Relaxed structures: SiC

One point defect at a time was put into strained SiC: Si vacancy; C vacancy; Si-on-C antisite. The perfect cell has 32 atoms. Its lattice was held, and the atoms relaxed.

SiC (I4/mmm), under +2% of biaxial strain in the (001) plane, relaxed in PBEsol (GPAW):
{"group": "I4/mmm", "cell": {"a": 2.912, "c": 3.989}, "sites": [["C", "2b", 0, 0, 0.5], ["Si", "2a", 0, 0, 0]]}

A neutral Si vacancy in SiC (I4/mmm), under +2% of biaxial strain in the (001) plane, 32-atom cell, relaxed in PBEsol (GPAW):
{"group": "I4/mmm", "cell": {"a": 8.235, "c": 7.978}, "sites": [["C", "4d", 0, 0.5, 0.25], ["C", "4e", 0, 0, 0.2604], ["C", "8f", 0.25, 0.25, 0.25], ["C", "8i", 0, 0.2628, 0], ["C", "8j", 0, 0.25, 0.5], ["Si", "2b", 0, 0, 0.5], ["Si", "4c", 0, 0.5, 0], ["Si", "8h", 0.2427, 0.2427, 0], ["Si", "16n", 0, 0.2428, 0.2451]]}

A neutral C vacancy in SiC (I4/mmm), under +2% of biaxial strain in the (001) plane, 32-atom cell, relaxed in PBEsol (GPAW):
{"group": "I4/mmm", "cell": {"a": 8.235, "c": 7.978}, "sites": [["C", "2b", 0, 0, 0.5], ["C", "4c", 0, 0.5, 0], ["C", "8h", 0.247, 0.247, 0], ["C", "16n", 0, 0.2473, 0.2478], ["Si", "4d", 0, 0.5, 0.25], ["Si", "4e", 0, 0, 0.2553], ["Si", "8f", 0.25, 0.25, 0.25], ["Si", "8i", 0, 0.2607, 0], ["Si", "8j", 0, 0.2484, 0.5]]}

A neutral Si-on-C antisite in SiC (I4/mmm), under +2% of biaxial strain in the (001) plane, 32-atom cell, relaxed in PBEsol (GPAW):
{"group": "I4/mmm", "cell": {"a": 8.235, "c": 7.978}, "sites": [["C", "2b", 0, 0, 0.5], ["C", "4c", 0, 0.5, 0], ["C", "8h", 0.246, 0.246, 0.5], ["C", "16n", 0, 0.2541, 0.2526], ["Si", "2a", 0, 0, 0], ["Si", "4d", 0, 0.5, 0.25], ["Si", "4e", 0, 0, 0.2718], ["Si", "8f", 0.25, 0.25, 0.25], ["Si", "8i", 0, 0.2715, 0], ["Si", "8j", 0, 0.2504, 0.5]]}
